Relaxed structures: Fe5Sn2Si

In Fe5Sn2Si, every Fe atom was replaced by Mn, Cu, Ru or Os. Each began in the structure of Fe5Sn2Si, and the atoms and the lattice relaxed within its symmetry.

Ru5Sn2Si (started in I4/mmm), spin-polarized, relaxed in r2SCAN (doubtful):
{"group": "Fmmm", "cell": {"a": 6.226, "b": 6.234, "c": 12.368}, "sites": [["Ru", "4a", 0, 0, 0], ["Ru", "16j", 0.25, 0.25, 0.115], ["Si", "4b", 0, 0, 0.5], ["Sn", "8i", 0, 0, 0.2481]]}

Os5Sn2Si (I4/mmm), relaxed in r2SCAN:
{"group": "I4/mmm", "cell": {"a": 4.277, "c": 13.48}, "sites": [["Os", "2a", 0, 0, 0], ["Os", "8g", 0, 0.5, 0.1096], ["Si", "2b", 0, 0, 0.5], ["Sn", "4e", 0, 0, 0.2522]]}

Ru5Sn2Si (Fmmm), held on the lattice of Fe5Sn2Si, relaxed in PBEsol:
{"group": "Fmmm", "cell": {"a": 5.767, "b": 5.77, "c": 12.044}, "sites": [["Ru", "4a", 0, 0, 0], ["Ru", "16j", 0.25, 0.25, 0.1155], ["Si", "4b", 0, 0, 0.5], ["Sn", "8i", 0, 0, 0.2494]]}
